Computed properties of Ta4V3C7 (R-3m)

The starting structure is that of TaC (Fm-3m), with 3/7 of the Ta replaced by V in one ordered arrangement.

Method
We optimised the atoms and lattice with plane-wave PBE in VASP, keeping the symmetry. For comparison we relaxed it with the machine-learned potential PET-MAD-S 1.6.

Computing times, on virtual CPUs of a shared server
Method | k-points | One run
PBE (VASP) | 11×11×11 | 3.8 min on 12 CPUs
PET-MAD-S 1.6 | n/a | under 1 s on 1 CPU
One run is the wall time to compute the 14-atom cell from scratch, at fixed geometry with those k-points, plus any analysis of its bands, orbitals and charges, which differs between methods.

The density of states is a broadened average over interpolated bands, and can be 20% or more from the value at the Fermi level itself. The formation energy's elemental references include diamond-cubic C. The k-mesh alone can make changes of about 3% in the density of states, so its trend here is hardly resolved.

Structure
data_Ta4V3C7
_symmetry_space_group_name_H-M 'R-3m'
_symmetry_Int_Tables_number 166
_cell_length_a 3.094
_cell_length_b 3.094
_cell_length_c 52.333
_cell_angle_alpha 90
_cell_angle_beta 90
_cell_angle_gamma 120
loop_
_atom_site_label
_atom_site_fract_x
_atom_site_fract_y
_atom_site_fract_z
C1 0 0 0.5
C2 0 0 0.211
C3 0 0 0.0723
C4 0 0 0.3556
V1 0 0 0.1445
V2 0 0 0
Ta1 0 0 0.431
Ta2 0 0 0.2865

Properties
Property | PBE | PET-MAD-S 1.6
Formation energy (eV/atom) | −0.543 | −0.659
Volume per atom (Å³) | 10.33 | 10.20
Bulk modulus (GPa) | n/a | 241
Density of states within 0.4 eV of E_F (states/eV per atom) | 0.46 | n/a

It has no band gap in PBE, and the states at the Fermi level are mainly V d and Ta d.

Stability
At 0 K, PET-MAD-S 1.6 finds it unstable, with imaginary vibration in a supercell of 56 atoms (down to 79i cm⁻¹).